TiNbCo5Pt (Pmm2)

This crystal was derived from TiNbCo5Al (Pmm2; itself made from TiCo3 by substitution) by replacing Al by Pt.

Method
The geometry is from r2SCAN (our DFT code, 500 eV cutoff) under symmetry constraints. Values from the hybrid HSE06 (our DFT code), PBEsol (VASP) and the machine-learned potential PET-OMat-S follow a separate relaxation.

Computing times, on virtual CPUs of a shared AMD EPYC server
Method | k-points | One run
r2SCAN (our DFT code) | 10×11×5 | 3.1 min on 1 CPU
r2SCAN (VASP) | 10×11×5 | not given
PBEsol (VASP) | 10×11×5 | not given
rSCAN (VASP) | 10×11×5 | not given
MS1 (VASP) | 10×11×5 | not given
HSE06 (our DFT code) | 8×9×4 | 2.1 min on 6 CPUs
PET-OMat-S | n/a | under 1 s on 1 CPU
PBEsol+DMFT (w2dynamics) | 10×10×6 | not given
One run is the wall time to compute the 8-atom cell from scratch, at fixed geometry with those k-points, plus any analysis of its bands, orbitals and charges, which differs between methods. DMFT's k-points and times are for primitive cells, which can have fewer atoms, and one run covers its bands and all the iterations of its loop.

The properties listed below are for a state with no moment on Co. HSE06 tends to make a metal's bands too wide and its moments too large, so a GGA is often nearer to measurement. The density of states is a broadened average over interpolated bands, and can be 20% or more from the value at the Fermi level itself.

Structure
The crystal is orthorhombic, Pmm2 (No. 25), with a = 3.607 Å, b = 3.660 Å, c = 7.312 Å. Its sites are Pt 1b (0, 1/2, 0.745); Ti 1a (0, 0, 0.487); Co 1c (1/2, 0, 0.748), 1d (1/2, 1/2, 0.008), 1b (0, 1/2, 0.253), 1c (1/2, 0, 0.253), 1d (1/2, 1/2, 0.492); Nb 1a (0, 0, 0.014).

Properties
Formation energy (eV/atom): r2SCAN gives −0.199, HSE06 gives 0.047, PBEsol gives −0.367, PET-OMat-S gives −0.322
Volume per atom (Å³): r2SCAN gives 12.07, HSE06 gives 11.92, PBEsol gives 11.87, PET-OMat-S gives 12.45
Bulk modulus (GPa): PET-OMat-S gives 192
Density of states at E_F (states/eV per atom): r2SCAN gives 0.70, HSE06 gives 0.36, PBEsol gives 0.97

It has no band gap in r2SCAN, and the states at the Fermi level are mainly Co d. It has none in HSE06 either. Dynamical mean-field theory (PBEsol+DMFT in w2dynamics; U = 7.3 eV and J = 0.88 eV on Co d; U = 3 eV and J = 0.48 eV on Nb d; U = 3.7 eV and J = 0.57 eV on Ti d) describes the paramagnet at 600 K. Such results depend on U and J. The paramagnet is a Fermi liquid. It has a mass enhancement of 1.5 and no large unscreened d moment.

Stability
At 0 K, PET-OMat-S finds no imaginary vibration in a supercell of 32 atoms.